Crystal record: In3SbS3 (R3c)

This crystal was derived from Ag3SbS3 (R3c) by replacing Ag by In.

We optimised the atoms and lattice with plane-wave PBEsol in VASP, keeping the symmetry. We then ran the hybrid HSE06@PBE (GPAW) and r2SCAN+D4 (VASP) on the result. For comparison we relaxed it with the machine-learned potential PET-OMAD-S.

Computing times, on virtual CPUs of a shared server
Method | k-points | One run
PBEsol (VASP) | 4×4×4 | not given
r2SCAN+D4 (VASP) | 4×4×4 | not given
HSE06@PBE (GPAW) | 2×2×2 | 2.5 min on 4 CPUs
PET-OMAD-S | n/a | under 1 s on 1 CPU
One run is the wall time to compute the 14-atom cell from scratch, at fixed geometry with those k-points, plus any analysis of its bands, orbitals and charges, which differs between methods.

An atom moved by 1.7 Å as the cell relaxed, so its bonds may not be those that it was built with. The HSE06@PBE k-mesh misses a band edge, which was reached by a step of 0.13 eV along the PBEsol bands. The formation energy's elemental references include the S8 molecule.

data_In3SbS3
_symmetry_space_group_name_H-M 'R3c'
_symmetry_Int_Tables_number 161
_cell_length_a 11.251
_cell_length_b 11.251
_cell_length_c 9.441
_cell_angle_alpha 90
_cell_angle_beta 90
_cell_angle_gamma 120
loop_
_atom_site_label
_atom_site_fract_x
_atom_site_fract_y
_atom_site_fract_z
S1 0.3227 0.0542 0.023
In1 0.2466 0.1076 0.2641
Sb1 0 0 0.4131

In has 4 S at 2.59 to 2.90 and 1 Sb at 2.79 Å.

Band gap (eV): PBEsol gives 0.94, HSE06@PBE gives 1.43, r2SCAN+D4 gives 1.27
Formation energy (eV/atom): PBEsol gives −0.358, PET-OMAD-S gives −0.367
Volume per atom (Å³): PBEsol gives 24.64, PET-OMAD-S gives 24.54
Bulk modulus (GPa): PET-OMAD-S gives 45
Harmonic-mean electron mass (m_e): PBEsol gives 0.268
Harmonic-mean hole mass (m_e): PBEsol gives 0.70

In PBEsol the gap is indirect; the valence edge is mainly S p and Sb p.

At 0 K, PET-OMAD-S finds no imaginary vibration at the zone centre.